Relaxed structures: Mn3FeSi4

Shear strain was applied to Mn3FeSi4 between [0001] and [11-20]. The strain is the decrease of the right angle between them, in hundredths of a radian. Indices refer to the conventional cell of the ordered crystal (R3). On the cubic axes of the simpler crystal in which Mn and Fe aren't told apart, [0001] is of the type <111> and [11-20] is of the type <110>. Only the atoms relaxed in the strained cells.

Mn3FeSi4 (R3), relaxed in LDA (VASP):
{"group": "R3", "cell": {"a": 6.255, "c": 7.625}, "sites": [["Fe", "3a", 0, 0, 0.1389], ["Mn", "9b", 0.0166, 0.7605, 0.6208], ["Si", "3a", 0, 0, 0.8474], ["Si", "9b", 0.1028, 0.3933, 0.0504]]}

Mn3FeSi4 (R3), +1.5% shear strain between [0001] and [11-20], relaxed in LDA (VASP):
8
Lattice="2.5652 3.1468 -1.8058 2.5418 0.0191 3.6115 2.5183 -3.1086 -1.8058" pbc="T T T"
Si 4.702 0.627 -1.483
Mn 2.891 -0.831 -1.298
Mn 2.897 1.568 -0.091
Si 1.163 0.007 0.002
Fe 6.566 0.052 -0.001
Si 4.693 -1.539 0.235
Si 4.702 1.023 1.246
Mn 2.886 -0.678 1.39

Mn3FeSi4 (R3), +3% shear strain between [0001] and [11-20], relaxed in LDA (VASP):
8
Lattice="2.5887 3.1658 -1.8058 2.5418 0.0381 3.6115 2.4948 -3.0896 -1.8058" pbc="T T T"
Si 4.706 0.666 -1.486
Mn 2.89 -0.808 -1.298
Mn 2.903 1.586 -0.092
Si 1.163 0.014 0.004
Fe 6.567 0.103 -0.003
Si 4.687 -1.501 0.238
Si 4.705 1.056 1.244
Mn 2.88 -0.659 1.393

Mn3FeSi4 (R3), +4.5% shear strain between [0001] and [11-20], relaxed in LDA (VASP):
8
Lattice="2.6121 3.1849 -1.8058 2.5418 0.0572 3.6115 2.4714 -3.0705 -1.8058" pbc="T T T"
Si 4.709 0.705 -1.488
Mn 2.889 -0.786 -1.299
Mn 2.909 1.604 -0.093
Si 1.164 0.021 0.006
Fe 6.567 0.155 -0.004
Si 4.68 -1.463 0.24
Si 4.708 1.09 1.242
Mn 2.874 -0.64 1.397
